Sc3Ir2Ag (Cmmm)

This crystal was derived from Sc3Ir2Cu (Cmmm) by replacing Cu by Ag.

How was it computed?
The geometry is from r2SCAN (our DFT code, 500 eV cutoff) under symmetry constraints. Values from PBEsol (our DFT code) follow a separate relaxation.

Computing times, on virtual CPUs of a shared Intel Xeon server
Method | k-points | One run
r2SCAN (our DFT code) | 9×9×12 | 2.7 min on 1 CPU
PBEsol (our DFT code) | 9×9×12 | 1.8 min on 1 CPU
r2SCAN-L (VASP) | 9×9×12 | not given
r2SCAN+rVV10 (our DFT code) | 9×9×12 | 1.7 min on 1 CPU
HSE06 (our DFT code) | 7×7×10 | 81 s on 8 CPUs
HSE12 (our DFT code) | 7×7×10 | 90 s on 8 CPUs
One run is the wall time to compute the 6-atom cell from scratch, at fixed geometry with those k-points, plus any analysis of its bands, orbitals and charges, which differs between methods.

The plasma energy is the unscreened one, from the bands' slopes on the Fermi surface, which was sampled on a fine grid of its own, and not on the k-mesh. It is not the plasmon's energy, which is shifted by transitions between bands. Among metals that have been measured, Drude fits to optical data mostly come within 10% of such values for simple and noble metals. They are up to about 40% lower for transition metals and their compounds, and lower still for strongly correlated ones. The mean over directions is a root mean square. Spin-orbit coupling can matter with Ir: in tests on metals with 5d elements, it lowered the plasma energy by 5% typically and 17% at most. The resistivity is only the part that phonons cause in a perfect, ordered crystal, by the Boltzmann equation with harmonic phonons and no thermal expansion. In tests, half of 74 compounds measured 1.1 to 2 times r2SCAN's value, or 1.2 to 2.1 times PBEsol's, in part from their defects. A quarter measured more, carbides often several times as much, and a few about a third less than was computed. Spin-orbit coupling is left out, and can matter with Ir: in tests with Ta, W, Re, Ir and Pt, leaving it out put the resistivity 4 to 36% low. The mean over directions is the inverse of the mean conductivity, and is near a polycrystal's value.

What does the calculation predict?
Property | r2SCAN | PBEsol
Formation energy (eV/atom) | −0.850 | −0.769
Volume per atom (Å³) | 17.52 | 17.11
Resistivity from phonons at 300 K (mean over directions), in μΩ cm | 11.3 | 11.5
Drude plasma energy (mean over directions), in eV | 5.04 | 4.95

It has no band gap in r2SCAN. It has none in HSE06 or HSE12 either.

What is known of its stability?
At 0 K, r2SCAN finds no imaginary vibration in a supercell of 216 atoms.

Where are the atoms?
The crystal is orthorhombic (Cmmm). Its primitive cell in fractional coordinates:
a, b, c = 7.415, 7.415, 3.171 Å; α, β, γ = 90°, 90°, 142.92°
Sc 0 0 0
Sc 0.6746 0.3254 0
Sc 0.3254 0.6746 0
Ag 0.5 0.5 0.5
Ir 0.8358 0.1642 0.5
Ir 0.1642 0.8358 0.5